Computed properties of Cs2Sn2BrCl5 (I4/mmm)

Cs2Sn2BrCl5 was derived from CsPbBr3 (Pm-3m) by replacing 83.3% of the Br by Cl in an ordered pattern, then replacing Pb by Sn.

Structure relaxed by r2SCAN in the program VASP. Also run on that structure: the hybrid HSE06@PBE (GPAW). Relaxed separately: PBEsol (VASP) and the machine-learned potential SevenNet-0.

Computing times, on virtual CPUs of a shared server
Method | k-points | One run
r2SCAN (VASP) | 5×5×5 | not given
r2SCAN (GPAW) | 5×5×5 | 7.6 min on 6 CPUs
PBEsol (VASP) | 5×5×5 | not given
HSE06@PBE (GPAW) | 3×3×3 | 4.4 min on 4 CPUs
SevenNet-0 | n/a | under 1 s on 1 CPU
One run is the wall time to compute the 10-atom cell from scratch, at fixed geometry with those k-points, plus any analysis of its bands, orbitals and charges, which differs between methods.

A machine-learned potential finds that this structure, once disturbed, distorts and gains at least 12 meV per atom. The formation energy's elemental references include the Br2 molecule.

The crystal is tetragonal, I4/mmm (No. 139), with a = 7.862 Å, c = 11.402 Å. Its sites are Cl 8f (1/4, 1/4, 1/4), 2b (0, 0, 1/2); Br 2a (0, 0, 0); Cs 4c (0, 1/2, 0); Sn 4e (0, 0, 0.2553). Sn has 1 Br at 2.91 and 5 Cl at 2.78 to 2.79 Å.

Property | r2SCAN | HSE06@PBE | PBEsol | SevenNet-0
Band gap (eV) | 0.83 | 1.12 | 0.40 | n/a
Formation energy (eV/atom) | −1.594 | n/a | −1.464 | −1.504
Volume per atom (Å³) | 35.24 | n/a | 34.25 | 36.66
Bulk modulus (GPa) | n/a | n/a | n/a | 21
Harmonic-mean electron mass (m_e) | 0.155 | n/a | 0.101 | n/a
Harmonic-mean hole mass (m_e) | 0.09 | n/a | 0.05 | n/a

In r2SCAN the gap is direct; the valence edge is mainly Cl p and Sn s; the conduction edge is mainly Sn p.

At 0 K, SevenNet-0 finds it unstable, with imaginary vibration at the zone centre (down to 57i cm⁻¹).